Relaxed structures: Ga3Al2PSb4

In Ga3Al2PSb4, every P atom was replaced by N or As. Each began in the structure of Ga3Al2PSb4, and the atoms and the lattice relaxed within its symmetry.

Ga3Al2PSb4 (R3m), relaxed in HSE06 (our DFT code):
{"group": "R3m", "cell": {"a": 4.26, "c": 52.242}, "sites": [["Al", "3a", 0, 0, 0.002], ["Al", "3a", 0, 0, 0.1979], ["Ga", "3a", 0, 0, 0.4041], ["Ga", "3a", 0, 0, 0.5999], ["Ga", "3a", 0, 0, 0.7957], ["P", "3a", 0, 0, 0.7503], ["Sb", "3a", 0, 0, 0.1469], ["Sb", "3a", 0, 0, 0.3532], ["Sb", "3a", 0, 0, 0.5491], ["Sb", "3a", 0, 0, 0.9509]]}

Ga3Al2PSb4 (R3m), relaxed in HISS (our DFT code):
{"group": "R3m", "cell": {"a": 4.234, "c": 51.96}, "sites": [["Al", "3a", 0, 0, 0.8021], ["Al", "3a", 0, 0, 0.998], ["Ga", "3a", 0, 0, 0.2043], ["Ga", "3a", 0, 0, 0.4001], ["Ga", "3a", 0, 0, 0.5959], ["P", "3a", 0, 0, 0.2496], ["Sb", "3a", 0, 0, 0.0491], ["Sb", "3a", 0, 0, 0.4508], ["Sb", "3a", 0, 0, 0.6467], ["Sb", "3a", 0, 0, 0.8532]]}

Ga3Al2PSb4 (R3m), relaxed in LDA (CP2K):
{"group": "R3m", "cell": {"a": 4.209, "c": 51.602}, "sites": [["Al", "3a", 0, 0, 0.0021], ["Al", "3a", 0, 0, 0.1978], ["Ga", "3a", 0, 0, 0.4043], ["Ga", "3a", 0, 0, 0.5998], ["Ga", "3a", 0, 0, 0.7956], ["P", "3a", 0, 0, 0.7502], ["Sb", "3a", 0, 0, 0.1468], ["Sb", "3a", 0, 0, 0.3533], ["Sb", "3a", 0, 0, 0.5492], ["Sb", "3a", 0, 0, 0.9509]]}

Ga3Al2NSb4 (R3m), unstable to distortion according to a learned potential, relaxed in PBEsol (our DFT code):
{"group": "R3m", "cell": {"a": 4.151, "c": 51.079}, "sites": [["Al", "3a", 0, 0, 0.0046], ["Al", "3a", 0, 0, 0.195], ["Ga", "3a", 0, 0, 0.4095], ["Ga", "3a", 0, 0, 0.5997], ["Ga", "3a", 0, 0, 0.7886], ["N", "3a", 0, 0, 0.7512], ["Sb", "3a", 0, 0, 0.1433], ["Sb", "3a", 0, 0, 0.3573], ["Sb", "3a", 0, 0, 0.5484], ["Sb", "3a", 0, 0, 0.9524]]}

Ga3Al2NSb4 (R3m), unstable to distortion according to a learned potential, relaxed in HSE06 (our DFT code):
{"group": "R3m", "cell": {"a": 4.171, "c": 51.053}, "sites": [["Al", "3a", 0, 0, 0.0045], ["Al", "3a", 0, 0, 0.1952], ["Ga", "3a", 0, 0, 0.4091], ["Ga", "3a", 0, 0, 0.5999], ["Ga", "3a", 0, 0, 0.7889], ["N", "3a", 0, 0, 0.7514], ["Sb", "3a", 0, 0, 0.1434], ["Sb", "3a", 0, 0, 0.357], ["Sb", "3a", 0, 0, 0.5482], ["Sb", "3a", 0, 0, 0.9523]]}

Ga3Al2NSb4 (R3m), unstable to distortion according to a learned potential, relaxed in HISS (our DFT code):
{"group": "R3m", "cell": {"a": 4.147, "c": 50.728}, "sites": [["Al", "3a", 0, 0, 0.8048], ["Al", "3a", 0, 0, 0.9954], ["Ga", "3a", 0, 0, 0.2111], ["Ga", "3a", 0, 0, 0.4001], ["Ga", "3a", 0, 0, 0.5911], ["N", "3a", 0, 0, 0.2485], ["Sb", "3a", 0, 0, 0.0477], ["Sb", "3a", 0, 0, 0.4517], ["Sb", "3a", 0, 0, 0.6429], ["Sb", "3a", 0, 0, 0.8567]]}

Ga3Al2AsSb4 (R3m), relaxed in HISS (our DFT code):
{"group": "R3m", "cell": {"a": 4.264, "c": 52.269}, "sites": [["Al", "3a", 0, 0, 0.0014], ["Al", "3a", 0, 0, 0.1985], ["As", "3a", 0, 0, 0.7502], ["Ga", "3a", 0, 0, 0.4029], ["Ga", "3a", 0, 0, 0.5999], ["Ga", "3a", 0, 0, 0.797], ["Sb", "3a", 0, 0, 0.1477], ["Sb", "3a", 0, 0, 0.3523], ["Sb", "3a", 0, 0, 0.5495], ["Sb", "3a", 0, 0, 0.9505]]}

Ga3Al2AsSb4 (R3m), relaxed in LDA (CP2K):
{"group": "R3m", "cell": {"a": 4.239, "c": 51.913}, "sites": [["Al", "3a", 0, 0, 0.8015], ["Al", "3a", 0, 0, 0.9985], ["As", "3a", 0, 0, 0.25], ["Ga", "3a", 0, 0, 0.203], ["Ga", "3a", 0, 0, 0.4001], ["Ga", "3a", 0, 0, 0.5969], ["Sb", "3a", 0, 0, 0.0494], ["Sb", "3a", 0, 0, 0.4506], ["Sb", "3a", 0, 0, 0.6477], ["Sb", "3a", 0, 0, 0.8523]]}
